Rb2SnCl6 (P-3m1)

Rb2SnCl6 was derived from Cs2TiCl6 (P-3m1) by replacing Cs by Rb, then replacing Ti by Sn.

How was it computed?
r2SCAN: meta-GGA DFT (our DFT code), gave the structure
G0W0@HSE06: many-body GW (VASP), at the r2SCAN geometry
PBEsol: plane-wave DFT (our DFT code), relaxed for itself

Computing times, on virtual CPUs of a shared Intel Xeon server
Method | k-points | One run
r2SCAN (our DFT code) | 5×5×5 | 78 s on 1 CPU
PBEsol (our DFT code) | 5×5×5 | 42 s on 1 CPU
LAK (VASP) | 5×5×5 | not given
r2SCAN-L (VASP) | 5×5×5 | not given
CAM-B3LYP (our DFT code) | 3×3×3 | 86 s on 1 CPU
HSE06 (VASP) | 3×3×3 | not given
G0W0@HSE06 (VASP) | 2×2×3 | not given
evGW0@r2SCAN (VASP) | 2×2×3 | not given
G0W0+BSE (VASP) | 4×4×4 | not given
One run is the wall time to compute the 9-atom cell from scratch, at fixed geometry with those k-points, plus any analysis of its bands, orbitals and charges, which differs between methods. The time of a method with +BSE in its name includes its semilocal bands and screening, but not the run whose gap it borrows.

The G0W0@HSE06 gap is rough, as its basis and k-mesh aren't fully converged.

Where are the atoms?
data_Rb2SnCl6
_symmetry_space_group_name_H-M 'P-3m1'
_symmetry_Int_Tables_number 164
_cell_length_a 7.112
_cell_length_b 7.112
_cell_length_c 6.012
_cell_angle_alpha 90
_cell_angle_beta 90
_cell_angle_gamma 120
loop_
_atom_site_label
_atom_site_fract_x
_atom_site_fract_y
_atom_site_fract_z
Cl1 0.1644 0.3288 0.2295
Sn1 0 0 0
Rb1 0.6667 0.3333 0.2453

What does the calculation predict?
Method | Band gap (eV) | Formation energy (eV/atom) | Volume per atom (Å³) | Mean static permittivity
r2SCAN | 3.04 | −1.733 | 29.26 | 7.0
G0W0@HSE06 | 5.67 | n/a | n/a | n/a
PBEsol | 2.46 | −1.539 | 28.96 | 7.9

In r2SCAN the gap is direct; the valence edge is mainly Cl p; the conduction edge is mainly Cl p and Sn s. The self-consistent evGW0@r2SCAN in the program VASP gives a band gap of 5.74 eV. The machine-learned potential PET-OMat-S disagrees on the volume per atom, giving 32.67 Å³. Excitons were added by the Bethe-Salpeter equation (G0W0+BSE, in VASP), on r2SCAN bands moved rigidly to the gap of G0W0@HSE06. In tests, such excitons' binding energies lay 10 to 90% above those of published calculations. The ions are held still. In a polar crystal their screening weakens the real binding, at times severalfold if it is well under 1 eV. The equation's k-mesh and limited bands can put its refractive index 5% off, or 10% near the absorption edge. Too narrow a borrowed gap puts the excitons too low by as much, and an index too high. In G0W0+BSE, the lowest direct exciton's binding energy is 1.52 eV, the lowest bright exciton's energy is 4.65 eV and the mean refractive index at 589 nm is 1.70. The binding energy counts from the smallest direct gap, and that exciton is dark or weak.

What has been measured?
A sample of this composition has been made, with a cell that fits Fm-3m (Hasan et al., 2025).

What is known of its stability?
At 0 K, r2SCAN finds no imaginary vibration at the zone centre, though PBEsol finds almost no stiffness against one strain.